Crystal record: Tl2MgH4 (I4/mmm)

This crystal was modelled from Cs2MgH4 (I4/mmm) by replacing Cs by Tl.

The geometry is from PBEsol (our DFT code, 420 eV cutoff) under symmetry constraints. Values from the machine-learned potential MACE-MPA-0, r2SCAN (GPAW) and the hybrid HSE06 (our DFT code) follow a separate relaxation.

Computing times, on virtual CPUs of a shared Intel Xeon server
Method | k-points | One run
PBEsol (our DFT code) | 9×9×9 | 25 s on 1 CPU
r2SCAN (GPAW) | 9×9×9 | not given
TASK (VASP) | 9×9×9 | not given
HSE06 (our DFT code) | 9×9×9 | 46 s on 8 CPUs
MACE-MPA-0 | n/a | under 1 s on 1 CPU
One run is the wall time to compute the 7-atom cell from scratch, at fixed geometry with those k-points, plus any analysis of its bands, orbitals and charges, which differs between methods.

A machine-learned potential finds that this structure, once disturbed, distorts and gains at least 11 meV per atom. The density of states is a broadened average over interpolated bands, and can be 20% or more from the value at the Fermi level itself.

The crystal is tetragonal (I4/mmm). Its primitive cell in extended XYZ format, in Å:
7
Lattice="-3.9182 0 0 0 3.9182 0 1.9591 -1.9591 -6.634" pbc="T T T"
H 0 1.959 0
H -1.959 0 0
H -1.959 1.959 -4.662
H 0 0 -1.972
Mg 0 0 0
Tl -1.959 1.959 -1.938
Tl 0 0 -4.696

At 0 K, PBEsol finds it unstable against strain. In PBEsol it is unstable against its elements.

Property | PBEsol | MACE-MPA-0 | r2SCAN | HSE06
Formation energy (eV/atom) | 0.158 | 0.109 | 0.145 | 0.170
Volume per atom (Å³) | 14.55 | 16.19 | 15.39 | 16.12
Density of states at E_F (states/eV per atom) | 0.06 | n/a | 0.04 | n/a
Highest phonon at Γ (cm⁻¹) | 1268 | 1211 | 1254 | 1205

It has no band gap in PBEsol, and the states at the Fermi level are mainly Tl p and H s.